Y2BiN2 (I4/mmm)

Y2BiN2 was modelled from Y2BiO2 (I4/mmm) by replacing O by N.

Method
r2SCAN: meta-GGA DFT (our DFT code), gave the structure
HSE06: hybrid DFT (our DFT code), relaxed for itself
PBEsol: plane-wave DFT (our DFT code), relaxed for itself
rMS-RPBEl: meta-GGA DFT (VASP), relaxed for itself

Computing times, on virtual CPUs of a shared Intel Xeon server
Method | k-points | One run
r2SCAN (our DFT code) | 10×10×10 | 84 s on 1 CPU
PBEsol (our DFT code) | 10×10×10 | 53 s on 1 CPU
revTPSS (VASP) | 10×10×10 | not given
rMS-RPBEl (VASP) | 10×10×10 | not given
HSE06 (our DFT code) | 8×8×8 | 61 s on 6 CPUs
One run is the wall time to compute the 5-atom cell from scratch, at fixed geometry with those k-points, plus any analysis of its bands, orbitals and charges, which differs between methods.

A machine-learned potential finds that this structure, once disturbed, distorts and gains at least 75 meV per atom. HSE06 tends to make a metal's bands too wide and its moments too large, so a GGA is often nearer to measurement. rMS-RPBEl is a regularised meta-GGA “made simple”, meant for molecules on metals. The density of states is a broadened average over interpolated bands, and can be 20% or more from the value at the Fermi level itself.

Properties
Property | r2SCAN | HSE06 | PBEsol | rMS-RPBEl
Formation energy (eV/atom) | −0.929 | −0.733 | −0.866 | −0.708
Volume per atom (Å³) | 22.47 | 22.69 | 21.34 | 22.78
Density of states at E_F (states/eV per atom) | 0.89 | 0.79 | 0.92 | 0.93
Highest phonon at Γ (cm⁻¹) | n/a | 564 | 551 | n/a

It has no band gap in r2SCAN, and the states at the Fermi level are mainly N p and Bi p. It has none in HSE06 either. Local-orbital WC in the program SIESTA has no result, as it relaxes the crystal to another structure. The machine-learned potential MACE-MPA-0 has no result, as it relaxes the crystal to another structure.

Stability
At 0 K, r2SCAN finds it unstable against strain.

Structure
The crystal is tetragonal (I4/mmm). Its primitive cell in JSON:
{"lattice_angstrom": [[0.0, -3.932, 0.0], [-3.932, 0.0, 0.0], [1.966, -1.966, -7.2654]], "species": ["N", "N", "Y", "Y", "Bi"], "fractional": [[0.75, 0.75, 0.5], [0.25, 0.25, 0.5], [0.3225, 0.6775, 0.3551], [0.6775, 0.3225, 0.6449], [0.0, 0.0, 0.0]]}